TaRuCN (R3m)

This crystal was derived from TaNbCN (R3m) by replacing Nb by Ti, then replacing Ti by Ru.

The geometry is from PBEsol (Quantum ESPRESSO, 90 Ry cutoff) under symmetry constraints. Single-point runs followed with SCAN (VASP). Values from the machine-learned potential SevenNet-l3i5 follow a separate relaxation.

Computing times, on virtual CPUs of a shared server
Method | k-points | One run
PBEsol (Quantum ESPRESSO) | 15×15×15 | 97 s on 8 CPUs
SCAN (VASP) | 15×15×15 | not given
SevenNet-l3i5 | n/a | under 1 s on 1 CPU
One run is the wall time to compute the 4-atom cell from scratch, at fixed geometry with those k-points, plus any analysis of its bands, orbitals and charges, which differs between methods.

A machine-learned potential finds that this structure, once disturbed, distorts and gains at least 109 meV per atom. The formation energy's elemental references include diamond-cubic C. In SCAN, the conduction edge lies off the points of symmetry and was only roughly located, which at times puts the electron mass 10% or more off.

data_TaRuCN
_symmetry_space_group_name_H-M 'R3m'
_symmetry_Int_Tables_number 160
_cell_length_a 3.143
_cell_length_b 3.143
_cell_length_c 14.843
_cell_angle_alpha 90
_cell_angle_beta 90
_cell_angle_gamma 120
loop_
_atom_site_label
_atom_site_fract_x
_atom_site_fract_y
_atom_site_fract_z
C1 0 0 0.0082
N1 0 0 0.5102
Ru1 0 0 0.7287
Ta1 0 0 0.2528

Ta has 3 C at 2.24 and 3 N at 2.14 Å; Ru has 3 C at 1.98 Å.

Property | Method and value
Band gap (eV) | PBEsol gives 0.21, SCAN gives 0.37
Formation energy (eV/atom) | PBEsol gives −0.395, SevenNet-l3i5 gives −0.184
Volume per atom (Å³) | PBEsol gives 10.58, SevenNet-l3i5 gives 12.30
Harmonic-mean electron mass (m_e) | SCAN gives 0.558
Harmonic-mean hole mass (m_e) | SCAN gives 0.09

At 0 K, SevenNet-l3i5 finds it unstable against strain.